Relaxed structures: InAlP2

A uniaxial stress strained InAlP2 along [11-20]. Positive strain is tensile. Indices refer to the conventional cell of the ordered crystal (R3m). On the cubic axes of the simpler crystal in which Al and In aren't told apart, [11-20] is of the type <110>. The atoms and the rest of the lattice relaxed, so that the only stress is the imposed one.

InAlP2 (R3m), +0.75% uniaxial strain along [11-20], relaxed in PBE (Quantum ESPRESSO):
{"group": "Cm", "cell": {"a": 6.995, "b": 4.079, "c": 7.01, "beta": 109.24}, "sites": [["Al", "2a", 0.0001, 0, 0.0008], ["In", "2a", 0.4988, 0, 0.4984], ["P", "2a", 0.3699, 0, 0.1083], ["P", "2a", 0.3812, 0.5, 0.6425]]}

InAlP2 (R3m), +1.5% uniaxial strain along [11-20], relaxed in PBE (Quantum ESPRESSO):
{"group": "Cm", "cell": {"a": 6.977, "b": 4.109, "c": 6.992, "beta": 109.04}, "sites": [["Al", "2a", 0.0001, 0, 0.0009], ["In", "2a", 0.4983, 0, 0.4988], ["P", "2a", 0.3702, 0, 0.1081], ["P", "2a", 0.3814, 0.5, 0.6422]]}

InAlP2 (R3m), +2.25% uniaxial strain along [11-20], relaxed in PBE (Quantum ESPRESSO):
{"group": "Cm", "cell": {"a": 6.959, "b": 4.14, "c": 6.974, "beta": 108.84}, "sites": [["Al", "2a", 0, 0, 0.0011], ["In", "2a", 0.4978, 0, 0.4992], ["P", "2a", 0.3706, 0, 0.1078], ["P", "2a", 0.3816, 0.5, 0.6419]]}

InAlP2 (R3m), +2.25% uniaxial strain along [11-20], other dimensions held, relaxed in PBE (Quantum ESPRESSO):
{"group": "Cm", "cell": {"a": 7.013, "b": 4.14, "c": 7.027, "beta": 109.43}, "sites": [["Al", "2a", 0.0001, 0, 0.0008], ["In", "2a", 0.4979, 0, 0.4993], ["P", "2a", 0.3706, 0, 0.108], ["P", "2a", 0.3814, 0.5, 0.6418]]}
